Trigonal Cd2Al4S7O from first principles

This crystal was built from CdAl2O4 (Fd-3m) by replacing 87.5% of the O by S in an ordered pattern.

VASP relaxed the cell in r2SCAN, with PBE PAW potentials (O, Al, S, Cd), a 520 eV cutoff, Gaussian smearing of 0.02 eV. That geometry also served for the hybrid PBE0@PBE (GPAW). A copy was also relaxed with PBEsol (Quantum ESPRESSO).

Computing times, on virtual CPUs of a shared Intel Xeon server
Method | k-points | One run
r2SCAN (VASP) | 5×5×5 | not given
PBEsol (Quantum ESPRESSO) | 5×5×5 | 4.9 min on 2 CPUs
SCAN (VASP) | 5×5×5 | not given
PBE0@PBE (GPAW) | 3×3×3 | not given
One run is the wall time to compute the 14-atom cell from scratch, at fixed geometry with those k-points, plus any analysis of its bands, orbitals and charges, which differs between methods.

The formation energy's elemental references include the S8 molecule.

The crystal is trigonal (R3m). Its primitive cell in fractional coordinates:
a, b, c = 7.051, 7.051, 7.158 Å; α, β, γ = 60.49°, 60.49°, 60°
S 0.9038 0.3664 0.3634
S 0.3664 0.9038 0.3634
S 0.3664 0.3664 0.3634
S 0.3426 0.8903 0.8768
S 0.8903 0.3426 0.8768
S 0.9 0.9 0.3
S 0.8903 0.8903 0.8768
O 0.3416 0.3416 0.9753
Al 0.606 0.1395 0.115
Al 0.1395 0.606 0.115
Al 0.128 0.128 0.6161
Al 0.1395 0.1395 0.115
Cd 0.4715 0.4715 0.5855
Cd 0.7642 0.7642 0.7074

At 0 K, the machine-learned potential MACE-MPA-0 finds it unstable against strain. Its r2SCAN energy of mixing from CdAl2O4 and CdAl2S4 in the Fd-3m structure is +90 meV/atom.

Method | Band gap (eV) | Formation energy (eV/atom) | Volume per atom (Å³) | Harmonic-mean electron mass (m_e)
r2SCAN | 1.38 | −1.251 | 18.11 | 0.270
PBE0@PBE | 2.54 | n/a | n/a | n/a
PBEsol | 0.89 | −1.117 | 17.91 | n/a

In r2SCAN the gap is nearly direct; the valence edge is mainly S p.